Relaxed structures: Ag5Se4

In Ag5Se4, one Ag atom in 15 (6-fold site) was replaced by Cu, Sb or Au. All runs used one cell of 27 atoms, in which the atoms and the lattice relaxed.

Ag5Se4 (I4/m), relaxed in r2SCAN:
{"group": "I4/m", "cell": {"a": 10.185, "c": 4.364}, "sites": [["Ag", "2a", 0, 0, 0], ["Ag", "8h", 0.1661, 0.29, 0.5], ["Se", "8h", 0.0398, 0.2446, 0]]}

Cu substituting for Ag (6-fold site) in Ag5Se4 (I4/m), 1 in 15, relaxed in PBEsol:
27
Lattice="4.9353 5.0212 6.3645 -5.017 5.1033 6.3645 5.017 -5.1033 6.3645" pbc="T T T"
Se 2.416 -0.409 4.203
Se 0.355 2.466 4.248
Ag -2.139 3.385 4.302
Ag 2.917 -1.622 6.365
Se 4.632 2.598 6.365
Ag 1.709 2.862 6.365
Se -2.502 4.835 6.365
Ag -2.139 3.385 8.427
Se 2.416 -0.409 8.526
Ag 3.394 2.076 8.517
Se 0.355 2.466 8.481
Ag 7.079 1.712 10.645
Ag 1.701 2.81 10.606
Ag 4.879 5.016 10.642
Se 2.414 5.436 10.55
Ag -1.623 7.179 10.577
Se 4.478 2.534 10.802
Ag 0.024 0.054 12.729
Se 7.498 0.317 12.729
Cu 3.23 2.032 12.729
Se 0.377 2.525 12.729
Ag 2.056 6.646 12.729
Se 4.478 2.534 14.657
Ag 7.079 1.712 14.813
Ag 4.879 5.016 14.816
Ag 1.701 2.81 14.852
Se 2.414 5.436 14.908

Cu substituting for Ag (6-fold site) in Ag5Se4 (I4/m), 1 in 15, relaxed in r2SCAN:
27
Lattice="5.0313 5.0438 6.4524 -5.1276 5.139 6.4524 5.1276 -5.139 6.4524" pbc="T T T"
Se 2.424 -0.434 4.214
Se 0.381 2.485 4.26
Ag -2.168 3.362 4.409
Ag 3.045 -1.5 6.452
Se 4.723 2.609 6.452
Ag 1.652 2.906 6.452
Se -2.584 4.885 6.452
Ag -2.168 3.362 8.496
Ag 3.424 2.083 8.604
Se 0.381 2.485 8.645
Se 2.424 -0.434 8.691
Se 2.485 5.489 10.658
Ag 7.228 1.755 10.842
Ag 1.771 2.799 10.807
Ag 4.968 5.045 10.768
Ag -1.704 7.222 10.753
Se 4.553 2.54 10.922
Ag 0.02 0.071 12.905
Se 7.676 0.291 12.905
Cu 3.447 1.956 12.905
Se 0.34 2.572 12.905
Ag 1.989 6.573 12.905
Se 4.553 2.54 14.887
Ag 7.228 1.755 14.968
Ag 1.771 2.799 15.002
Ag 4.968 5.045 15.041
Se 2.485 5.489 15.151

Sb substituting for Ag (6-fold site) in Ag5Se4 (I4/m), 1 in 15, relaxed in PBEsol:
27
Lattice="5.341 4.8484 6.2771 -5.3874 4.891 6.2771 5.3874 -4.891 6.2771" pbc="T T T"
Se 2.49 -0.374 4.018
Se 0.324 2.288 4.333
Ag -2.092 3.217 4.36
Ag 5.365 -4.811 6.277
Ag 3.204 -1.255 6.277
Se 4.986 2.445 6.277
Ag 1.908 2.774 6.277
Se -2.885 4.709 6.277
Se 0.324 2.288 8.221
Ag -2.092 3.217 8.194
Ag 6.853 -1.901 8.494
Se 2.49 -0.374 8.536
Ag 3.575 2.058 8.455
Ag 1.466 2.99 10.337
Se 2.847 5.15 10.41
Ag -1.812 6.949 10.376
Ag 7.845 1.738 10.515
Se 5.124 2.13 10.514
Ag 5.331 4.663 10.465
Se 8.227 0.265 12.554
Sb 3.412 2.342 12.554
Se 0.194 2.573 12.554
Ag 1.93 6.226 12.554
Ag 7.845 1.738 14.593
Se 5.124 2.13 14.594
Ag 5.331 4.663 14.644
Se 2.847 5.15 14.699

Sb substituting for Ag (6-fold site) in Ag5Se4 (I4/m), 1 in 15, relaxed in r2SCAN:
27
Lattice="5.4525 4.8792 6.3561 -5.5083 4.9313 6.3561 5.5083 -4.9313 6.3561" pbc="T T T"
Se 2.488 -0.402 4.048
Se 0.338 2.304 4.38
Ag -2.085 3.256 4.43
Ag 5.487 -4.833 6.356
Ag 3.285 -1.167 6.356
Se 5.146 2.458 6.356
Ag 1.942 2.779 6.356
Se -2.967 4.764 6.356
Se 0.338 2.304 8.332
Ag -2.085 3.256 8.282
Ag 3.717 1.968 8.524
Ag 6.91 -1.81 8.593
Se 2.488 -0.402 8.664
Ag 1.402 3.121 10.475
Se 2.913 5.195 10.516
Ag -1.791 6.899 10.544
Ag 5.419 4.689 10.588
Ag 8.041 1.759 10.685
Se 5.206 2.115 10.695
Se 8.437 0.222 12.712
Sb 3.52 2.296 12.712
Se 0.151 2.627 12.712
Ag 1.966 6.22 12.712
Ag 8.041 1.759 14.739
Se 5.206 2.115 14.729
Ag 5.419 4.689 14.836
Se 2.913 5.195 14.908

Au substituting for Ag (6-fold site) in Ag5Se4 (I4/m), 1 in 15, relaxed in PBEsol:
27
Lattice="5.0865 4.9728 6.3722 -5.1291 5.0146 6.3722 5.1291 -5.0146 6.3722" pbc="T T T"
Se 2.462 -0.393 4.19
Ag -0.008 0.007 4.213
Se 0.395 2.479 4.162
Ag 3.32 2.156 4.29
Ag -2.159 3.296 4.306
Ag 2.973 -1.561 6.372
Se 4.732 2.508 6.372
Ag 1.564 2.881 6.372
Se -2.665 4.692 6.372
Ag -2.159 3.296 8.438
Ag -0.008 0.007 8.532
Ag 3.32 2.156 8.454
Se 2.462 -0.393 8.554
Se 0.395 2.479 8.582
Se 4.719 2.495 10.579
Se 2.603 5.36 10.586
Ag 7.296 1.684 10.653
Ag 1.781 2.768 10.724
Ag 10.186 -0.026 12.744
Se 7.702 0.312 12.744
Au 3.598 2.061 12.744
Se 0.283 2.497 12.744
Ag 2.058 6.56 12.744
Ag 7.296 1.684 14.836
Ag 1.781 2.768 14.765
Se 4.719 2.495 14.91
Se 2.603 5.36 14.902
